Relaxed structures: Al5P3As2

Hydrostatic pressure was applied to Al5P3As2. The atoms and the lattice relaxed at each pressure.

Al5P3As2 (Imm2), relaxed in r2SCAN (VASP):
{"group": "Imm2", "cell": {"a": 3.928, "b": 19.628, "c": 5.55}, "sites": [["Al", "2b", 0, 0.5, 0.9934], ["Al", "4d", 0, 0.1, 0.0097], ["Al", "4d", 0, 0.2969, 0.9935], ["As", "4d", 0, 0.3986, 0.2495], ["P", "2a", 0, 0, 0.251], ["P", "4d", 0, 0.2002, 0.2501]]}

Al5P3As2 (Imm2), relaxed in PBEsol+D3 (GPAW):
{"group": "Imm2", "cell": {"a": 3.914, "b": 19.554, "c": 5.527}, "sites": [["Al", "2b", 0, 0.5, 0.9934], ["Al", "4d", 0, 0.0999, 0.0102], ["Al", "4d", 0, 0.2966, 0.9929], ["As", "4d", 0, 0.3984, 0.2493], ["P", "2a", 0, 0, 0.2513], ["P", "4d", 0, 0.2001, 0.2502]]}

Al5P3As2 (Imm2), relaxed in TPSSh (VASP):
{"group": "Imm2", "cell": {"a": 3.931, "b": 19.66, "c": 5.563}, "sites": [["Al", "2a", 0, 0, 0.0066], ["Al", "4d", 0, 0.2033, 0.0067], ["Al", "4d", 0, 0.4001, 0.9899], ["As", "4d", 0, 0.1014, 0.7506], ["P", "2b", 0, 0.5, 0.749], ["P", "4d", 0, 0.2998, 0.75]]}

Al5P3As2 (Imm2), relaxed in HSE06 (VASP):
{"group": "Imm2", "cell": {"a": 3.925, "b": 19.623, "c": 5.551}, "sites": [["Al", "2a", 0, 0, 0.9935], ["Al", "4d", 0, 0.2032, 0.9935], ["Al", "4d", 0, 0.4, 0.0098], ["As", "4d", 0, 0.1014, 0.2495], ["P", "2b", 0, 0.5, 0.251], ["P", "4d", 0, 0.2998, 0.25]]}

Al5P3As2 (Imm2), at 1 GPa, relaxed in r2SCAN (VASP):
{"group": "Imm2", "cell": {"a": 3.913, "b": 19.553, "c": 5.529}, "sites": [["Al", "2b", 0, 0.5, 0.0066], ["Al", "4d", 0, 0.1, 0.9903], ["Al", "4d", 0, 0.2968, 0.0065], ["As", "4d", 0, 0.3986, 0.7505], ["P", "2a", 0, 0, 0.749], ["P", "4d", 0, 0.2002, 0.7499]]}

Al5P3As2 (Imm2), at 1 GPa, relaxed in PBEsol (VASP):
{"group": "Imm2", "cell": {"a": 3.914, "b": 19.553, "c": 5.527}, "sites": [["Al", "2a", 0, 0, 0.0067], ["Al", "4d", 0, 0.2034, 0.007], ["Al", "4d", 0, 0.4001, 0.9898], ["As", "4d", 0, 0.1016, 0.7507], ["P", "2b", 0, 0.5, 0.7488], ["P", "4d", 0, 0.2999, 0.7497]]}

Al5P3As2 (Imm2), at 1 GPa, relaxed in PBEsol+D3 (GPAW):
{"group": "Imm2", "cell": {"a": 3.899, "b": 19.478, "c": 5.505}, "sites": [["Al", "2a", 0, 0, 0.9935], ["Al", "4d", 0, 0.2035, 0.9929], ["Al", "4d", 0, 0.4001, 0.0102], ["As", "4d", 0, 0.1016, 0.2492], ["P", "2b", 0, 0.5, 0.2513], ["P", "4d", 0, 0.2999, 0.2503]]}

Al5P3As2 (Imm2), at 1 GPa, relaxed in HSE06 (VASP):
{"group": "Imm2", "cell": {"a": 3.91, "b": 19.549, "c": 5.53}, "sites": [["Al", "2a", 0, 0, 0.9935], ["Al", "4d", 0, 0.2032, 0.9934], ["Al", "4d", 0, 0.4001, 0.0098], ["As", "4d", 0, 0.1014, 0.2494], ["P", "2b", 0, 0.5, 0.251], ["P", "4d", 0, 0.2998, 0.2501]]}

Al5P3As2 (Imm2), at 2 GPa, relaxed in r2SCAN (VASP):
{"group": "Imm2", "cell": {"a": 3.899, "b": 19.482, "c": 5.509}, "sites": [["Al", "2b", 0, 0.5, 0.0065], ["Al", "4d", 0, 0.0999, 0.9902], ["Al", "4d", 0, 0.2968, 0.0066], ["As", "4d", 0, 0.3986, 0.7506], ["P", "2a", 0, 0, 0.749], ["P", "4d", 0, 0.2002, 0.7498]]}

Al5P3As2 (Imm2), at 2 GPa, relaxed in PBEsol (VASP):
{"group": "Imm2", "cell": {"a": 3.899, "b": 19.478, "c": 5.506}, "sites": [["Al", "2a", 0, 0, 0.9934], ["Al", "4d", 0, 0.2035, 0.993], ["Al", "4d", 0, 0.4001, 0.0102], ["As", "4d", 0, 0.1016, 0.2492], ["P", "2b", 0, 0.5, 0.2513], ["P", "4d", 0, 0.2999, 0.2503]]}

Al5P3As2 (Imm2), at 2 GPa, relaxed in PBEsol+D3 (GPAW):
{"group": "Imm2", "cell": {"a": 3.884, "b": 19.406, "c": 5.485}, "sites": [["Al", "2a", 0, 0, 0.0064], ["Al", "4d", 0, 0.2035, 0.0071], ["Al", "4d", 0, 0.4001, 0.9898], ["As", "4d", 0, 0.1016, 0.7508], ["P", "2b", 0, 0.5, 0.7486], ["P", "4d", 0, 0.2999, 0.7497]]}

Al5P3As2 (Imm2), at 2 GPa, relaxed in HSE06 (VASP):
{"group": "Imm2", "cell": {"a": 3.896, "b": 19.477, "c": 5.51}, "sites": [["Al", "2a", 0, 0, 0.9935], ["Al", "4d", 0, 0.2032, 0.9934], ["Al", "4d", 0, 0.4001, 0.0099], ["As", "4d", 0, 0.1014, 0.2493], ["P", "2b", 0, 0.5, 0.2511], ["P", "4d", 0, 0.2998, 0.2501]]}

Al5P3As2 (Imm2), at 4 GPa, relaxed in r2SCAN (VASP):
{"group": "Imm2", "cell": {"a": 3.872, "b": 19.349, "c": 5.47}, "sites": [["Al", "2b", 0, 0.5, 0.9935], ["Al", "4d", 0, 0.0999, 0.0098], ["Al", "4d", 0, 0.2968, 0.9933], ["As", "4d", 0, 0.3986, 0.2493], ["P", "2a", 0, 0, 0.2511], ["P", "4d", 0, 0.2001, 0.2502]]}

Al5P3As2 (Imm2), at 4 GPa, relaxed in PBEsol (VASP):
{"group": "Imm2", "cell": {"a": 3.871, "b": 19.339, "c": 5.466}, "sites": [["Al", "2b", 0, 0.5, 0.9935], ["Al", "4d", 0, 0.0998, 0.0102], ["Al", "4d", 0, 0.2965, 0.9929], ["As", "4d", 0, 0.3984, 0.2491], ["P", "2a", 0, 0, 0.2514], ["P", "4d", 0, 0.2, 0.2504]]}

Al5P3As2 (Imm2), at 4 GPa, relaxed in PBEsol+D3 (GPAW):
{"group": "Imm2", "cell": {"a": 3.858, "b": 19.271, "c": 5.446}, "sites": [["Al", "2b", 0, 0.5, 0.0063], ["Al", "4d", 0, 0.0998, 0.9898], ["Al", "4d", 0, 0.2964, 0.0072], ["As", "4d", 0, 0.3983, 0.7509], ["P", "2a", 0, 0, 0.7485], ["P", "4d", 0, 0.2, 0.7496]]}

Al5P3As2 (Imm2), at 4 GPa, relaxed in TPSSh (VASP):
{"group": "Imm2", "cell": {"a": 3.873, "b": 19.373, "c": 5.481}, "sites": [["Al", "2a", 0, 0, 0.9936], ["Al", "4d", 0, 0.2034, 0.9931], ["Al", "4d", 0, 0.4001, 0.0102], ["As", "4d", 0, 0.1015, 0.2492], ["P", "2b", 0, 0.5, 0.2512], ["P", "4d", 0, 0.2999, 0.2502]]}

Al5P3As2 (Imm2), at 4 GPa, relaxed in HSE06 (VASP):
{"group": "Imm2", "cell": {"a": 3.869, "b": 19.344, "c": 5.472}, "sites": [["Al", "2a", 0, 0, 0.9936], ["Al", "4d", 0, 0.2033, 0.9933], ["Al", "4d", 0, 0.4001, 0.0099], ["As", "4d", 0, 0.1015, 0.2492], ["P", "2b", 0, 0.5, 0.2512], ["P", "4d", 0, 0.2999, 0.2502]]}
